Relaxed structures: Cd3SSeTe

In Cd3SSeTe, one Te atom in 4 was replaced by P, Sb or I. All runs used one cell of 24 atoms, in which the atoms and the lattice relaxed.

P substituting for Te in Cd3SSeTe (P3m1), 1 in 4, spin-polarized, relaxed in PBEsol (VASP):
{"group": "P3m1", "cell": {"a": 8.543, "c": 10.652}, "sites": [["Cd", "1a", 0, 0, 0.3362], ["Cd", "1b", "1/3", "2/3", 0.0039], ["Cd", "1c", "2/3", "1/3", 0.6828], ["Cd", "3d", 0.1499, 0.2998, 0.6762], ["Cd", "3d", 0.3303, 0.1651, 0.0116], ["Cd", "3d", 0.5008, 0.0016, 0.3114], ["P", "1a", 0, 0, 0.5724], ["S", "1b", "1/3", "2/3", 0.2419], ["S", "3d", 0.3295, 0.1648, 0.2481], ["Se", "1c", "2/3", "1/3", 0.9283], ["Se", "3d", 0.1658, 0.3316, 0.9216], ["Te", "3d", 0.0066, 0.5033, 0.5759]]}

Sb substituting for Te in Cd3SSeTe (P3m1), 1 in 4, spin-polarized, relaxed in PBEsol (VASP):
{"group": "P3m1", "cell": {"a": 8.596, "c": 10.804}, "sites": [["Cd", "1a", 0, 0, 0.313], ["Cd", "1b", "1/3", "2/3", 0.0134], ["Cd", "1c", "2/3", "1/3", 0.6782], ["Cd", "3d", 0.1623, 0.3246, 0.6875], ["Cd", "3d", 0.3359, 0.1679, 0.009], ["Cd", "3d", 0.5009, 0.0018, 0.3112], ["S", "1b", "1/3", "2/3", 0.2472], ["S", "3d", 0.3349, 0.1674, 0.2428], ["Sb", "1a", 0, 0, 0.5683], ["Se", "1c", "2/3", "1/3", 0.9213], ["Se", "3d", 0.1673, 0.3346, 0.9288], ["Te", "3d", 0.0046, 0.5023, 0.5737]]}

I substituting for Te in Cd3SSeTe (P3m1), 1 in 4, relaxed in PBEsol (VASP):
{"group": "P3m1", "cell": {"a": 8.708, "c": 10.759}, "sites": [["Cd", "1a", 0, 0, 0.2877], ["Cd", "1b", "1/3", "2/3", 0.0092], ["Cd", "1c", "2/3", "1/3", 0.6902], ["Cd", "3d", 0.0024, 0.5012, 0.3061], ["Cd", "3d", 0.1786, 0.3571, 0.6884], ["Cd", "3d", 0.3342, 0.1671, 0.0104], ["I", "1a", 0, 0, 0.5752], ["S", "1b", "1/3", "2/3", 0.245], ["S", "3d", 0.3342, 0.1671, 0.2471], ["Se", "1c", "2/3", "1/3", 0.9318], ["Se", "3d", 0.166, 0.3321, 0.9294], ["Te", "3d", 0.503, 0.006, 0.5723]]}
